Relaxed structures: LuBi

Films of LuBi with (001) faces were cut to different thicknesses. Each has the bulk's composition, and bare surfaces. The in-plane lattice was held at the bulk's, and all atoms relaxed.

LuBi (Fm-3m), relaxed in PBE (VASP):
{"group": "Fm-3m", "cell": {"a": 6.227}, "sites": [["Bi", "4a", 0, 0, 0], ["Lu", "4b", 0, 0, 0.5]]}

The (001) surface of LuBi (Fm-3m), 6.2 Å film, relaxed in PBE (VASP):
4
Lattice="4.4029 0 0 0 4.4029 0 0 0 16.1127" pbc="T T F"
Bi 2.201 2.201 6.228
Lu 0 0 6.786
Lu 2.201 2.201 9.327
Bi 0 0 9.884

The (001) surface of LuBi (Fm-3m), 9.3 Å film, relaxed in PBE (VASP):
6
Lattice="4.4029 0 0 0 4.4029 0 0 0 19.2255" pbc="T T F"
Bi 2.201 2.201 6.358
Lu 0 0 6.629
Bi 0 0 9.613
Lu 2.201 2.201 9.613
Lu 0 0 12.597
Bi 2.201 2.201 12.867

The (001) surface of LuBi (Fm-3m), 12.5 Å film, relaxed in PBE (VASP):
8
Lattice="4.4029 0 0 0 4.4029 0 0 0 22.3382" pbc="T T F"
Bi 2.201 2.201 6.291
Lu 0 0 6.712
Lu 2.201 2.201 9.475
Bi 0 0 9.73
Bi 2.201 2.201 12.608
Lu 0 0 12.863
Lu 2.201 2.201 15.626
Bi 0 0 16.047

The (001) surface of LuBi (Fm-3m), 15.6 Å film, relaxed in PBE (VASP):
10
Lattice="4.4029 0 0 0 4.4029 0 0 0 25.4509" pbc="T T F"
Bi 2.201 2.201 6.323
Lu 0 0 6.658
Lu 2.201 2.201 9.552
Bi 0 0 9.657
Lu 0 0 12.725
Bi 2.201 2.201 12.725
Bi 0 0 15.794
Lu 2.201 2.201 15.899
Lu 0 0 18.793
Bi 2.201 2.201 19.128
